Relaxed structures: Cu2ZnGeSe4

In Cu2ZnGeSe4, every Cu atom was replaced by Li, Ag or Au. Each began in the structure of Cu2ZnGeSe4, and the atoms and the lattice relaxed within its symmetry.

Cu2ZnGeSe4 (Pmn21), relaxed in HSE06 (VASP):
{"group": "Pmn2_1", "cell": {"a": 7.869, "b": 6.885, "c": 6.53}, "sites": [["Cu", "4b", 0.2485, 0.8269, 0.9997], ["Ge", "2a", 0, 0.3335, 0.0075], ["Se", "2a", 0, 0.3217, 0.642], ["Se", "2a", 0, 0.6579, 0.1287], ["Se", "4b", 0.2438, 0.1619, 0.1287], ["Zn", "2a", 0, 0.6544, 0.5093]]}

Li2ZnGeSe4 (Pmn21), relaxed in PBEsol (VASP):
{"group": "Pmn2_1", "cell": {"a": 7.803, "b": 7.152, "c": 6.571}, "sites": [["Ge", "2a", 0, 0.3379, 0.0056], ["Li", "4b", 0.2457, 0.8294, 0.0037], ["Se", "2a", 0, 0.3325, 0.6449], ["Se", "2a", 0, 0.6443, 0.1367], ["Se", "4b", 0.2458, 0.1703, 0.1197], ["Zn", "2a", 0, 0.6471, 0.5103]]}

Li2ZnGeSe4 (Pmn21), relaxed in r2SCAN (VASP):
{"group": "Pmn2_1", "cell": {"a": 7.85, "b": 7.19, "c": 6.593}, "sites": [["Ge", "2a", 0, 0.3374, 0.0049], ["Li", "4b", 0.2463, 0.8285, 0.0053], ["Se", "2a", 0, 0.3346, 0.6461], ["Se", "2a", 0, 0.6421, 0.135], ["Se", "4b", 0.2441, 0.1712, 0.1189], ["Zn", "2a", 0, 0.6491, 0.5097]]}

Ag2ZnGeSe4 (Pmn21), relaxed in HSE06 (VASP):
{"group": "Pmn2_1", "cell": {"a": 7.929, "b": 7.411, "c": 6.841}, "sites": [["Ag", "4b", 0.2439, 0.8282, 0.9931], ["Ge", "2a", 0, 0.3389, 0.0097], ["Se", "2a", 0, 0.3443, 0.663], ["Se", "2a", 0, 0.6285, 0.1507], ["Se", "4b", 0.2442, 0.1736, 0.1091], ["Zn", "2a", 0, 0.6446, 0.5163]]}

Ag2ZnGeSe4 (Pmn21), relaxed in PBEsol (VASP):
{"group": "Pmn2_1", "cell": {"a": 7.881, "b": 7.25, "c": 6.777}, "sites": [["Ag", "4b", 0.2438, 0.8237, 0.9908], ["Ge", "2a", 0, 0.3381, 0.0102], ["Se", "2a", 0, 0.3412, 0.657], ["Se", "2a", 0, 0.6366, 0.1529], ["Se", "4b", 0.247, 0.1669, 0.1124], ["Zn", "2a", 0, 0.6483, 0.518]]}

Ag2ZnGeSe4 (Pmn21), relaxed in r2SCAN (VASP):
{"group": "Pmn2_1", "cell": {"a": 7.888, "b": 7.366, "c": 6.833}, "sites": [["Ag", "4b", 0.2425, 0.826, 0.9907], ["Ge", "2a", 0, 0.3383, 0.0102], ["Se", "2a", 0, 0.3441, 0.662], ["Se", "2a", 0, 0.6294, 0.1541], ["Se", "4b", 0.2462, 0.1706, 0.1095], ["Zn", "2a", 0, 0.645, 0.5177]]}

Au2ZnGeSe4 (Pmn21), relaxed in PBEsol (VASP):
{"group": "Pmn2_1", "cell": {"a": 7.822, "b": 7.29, "c": 6.664}, "sites": [["Au", "4b", 0.1986, 0.7548, 0.9447], ["Ge", "2a", 0, 0.3183, 0.0031], ["Se", "2a", 0, 0.3299, 0.6436], ["Se", "2a", 0, 0.6003, 0.1863], ["Se", "4b", 0.2438, 0.1355, 0.0989], ["Zn", "2a", 0, 0.661, 0.6241]]}

Au2ZnGeSe4 (Pmn21), relaxed in r2SCAN (VASP):
{"group": "Pmn2_1", "cell": {"a": 7.895, "b": 7.492, "c": 6.778}, "sites": [["Au", "4b", 0.1968, 0.7434, 0.9382], ["Ge", "2a", 0, 0.3207, 0.0065], ["Se", "2a", 0, 0.3325, 0.6555], ["Se", "2a", 0, 0.5982, 0.1807], ["Se", "4b", 0.2425, 0.1465, 0.1022], ["Zn", "2a", 0, 0.655, 0.6208]]}
